Relaxed structures: CsLi2As

In CsLi2As, every As atom was replaced by P or Sb. Each began in the structure of CsLi2As, and the atoms and the lattice relaxed within its symmetry.

CsLi2As (R-3m), relaxed in PBEsol (Quantum ESPRESSO):
{"group": "R-3m", "cell": {"a": 4.463, "c": 18.464}, "sites": [["As", "3b", 0, 0, 0.5], ["Cs", "3a", 0, 0, 0], ["Li", "6c", 0, 0, 0.1808]]}

CsLi2As (R-3m), relaxed in AM05 (VASP):
{"group": "R-3m", "cell": {"a": 4.499, "c": 18.732}, "sites": [["As", "3b", 0, 0, 0.5], ["Cs", "3a", 0, 0, 0], ["Li", "6c", 0, 0, 0.1802]]}

CsLi2As (R-3m), relaxed in PBEsol+D3(BJ) (SIESTA):
{"group": "R-3m", "cell": {"a": 4.412, "c": 17.811}, "sites": [["As", "3b", 0, 0, 0.5], ["Cs", "3a", 0, 0, 0], ["Li", "6c", 0, 0, 0.1849]]}

CsLi2P (R-3m), relaxed in PBEsol (Quantum ESPRESSO):
{"group": "R-3m", "cell": {"a": 4.333, "c": 18.179}, "sites": [["Cs", "3a", 0, 0, 0], ["Li", "6c", 0, 0, 0.1802], ["P", "3b", 0, 0, 0.5]]}

CsLi2P (R-3m), relaxed in AM05 (VASP):
{"group": "R-3m", "cell": {"a": 4.369, "c": 18.418}, "sites": [["Cs", "3a", 0, 0, 0], ["Li", "6c", 0, 0, 0.1798], ["P", "3b", 0, 0, 0.5]]}

CsLi2P (R-3m), relaxed in PBEsol+D3(BJ) (SIESTA):
{"group": "R-3m", "cell": {"a": 4.296, "c": 17.584}, "sites": [["Cs", "3a", 0, 0, 0], ["Li", "6c", 0, 0, 0.1845], ["P", "3b", 0, 0, 0.5]]}

CsLi2Sb (R-3m), relaxed in PBEsol (Quantum ESPRESSO):
{"group": "R-3m", "cell": {"a": 4.773, "c": 18.972}, "sites": [["Cs", "3a", 0, 0, 0], ["Li", "6c", 0, 0, 0.182], ["Sb", "3b", 0, 0, 0.5]]}

CsLi2Sb (R-3m), relaxed in AM05 (VASP):
{"group": "R-3m", "cell": {"a": 4.816, "c": 19.278}, "sites": [["Cs", "3a", 0, 0, 0], ["Li", "6c", 0, 0, 0.1815], ["Sb", "3b", 0, 0, 0.5]]}

CsLi2Sb (R-3m), relaxed in r2SCAN (VASP):
{"group": "R-3m", "cell": {"a": 4.814, "c": 19.421}, "sites": [["Cs", "3a", 0, 0, 0], ["Li", "6c", 0, 0, 0.1812], ["Sb", "3b", 0, 0, 0.5]]}

CsLi2Sb (R-3m), relaxed in PBEsol+D3(BJ) (SIESTA):
{"group": "R-3m", "cell": {"a": 4.716, "c": 18.254}, "sites": [["Cs", "3a", 0, 0, 0], ["Li", "6c", 0, 0, 0.186], ["Sb", "3b", 0, 0, 0.5]]}

CsLi2P (R-3m), held on the lattice of CsLi2As, relaxed in PBEsol (Quantum ESPRESSO):
{"group": "R-3m", "cell": {"a": 4.463, "c": 18.463}, "sites": [["Cs", "3a", 0, 0, 0], ["Li", "6c", 0, 0, 0.1793], ["P", "3b", 0, 0, 0.5]]}

CsLi2P (R-3m), held on the lattice of CsLi2As, relaxed in AM05 (VASP):
{"group": "R-3m", "cell": {"a": 4.499, "c": 18.729}, "sites": [["Cs", "3a", 0, 0, 0], ["Li", "6c", 0, 0, 0.1787], ["P", "3b", 0, 0, 0.5]]}

CsLi2P (R-3m), held on the lattice of CsLi2As, relaxed in r2SCAN (VASP):
{"group": "R-3m", "cell": {"a": 4.476, "c": 18.837}, "sites": [["Cs", "3a", 0, 0, 0], ["Li", "6c", 0, 0, 0.1783], ["P", "3b", 0, 0, 0.5]]}

CsLi2P (R-3m), held on the lattice of CsLi2As, relaxed in PBEsol+D3(BJ) (SIESTA):
{"group": "R-3m", "cell": {"a": 4.412, "c": 17.814}, "sites": [["Cs", "3a", 0, 0, 0], ["Li", "6c", 0, 0, 0.1831], ["P", "3b", 0, 0, 0.5]]}
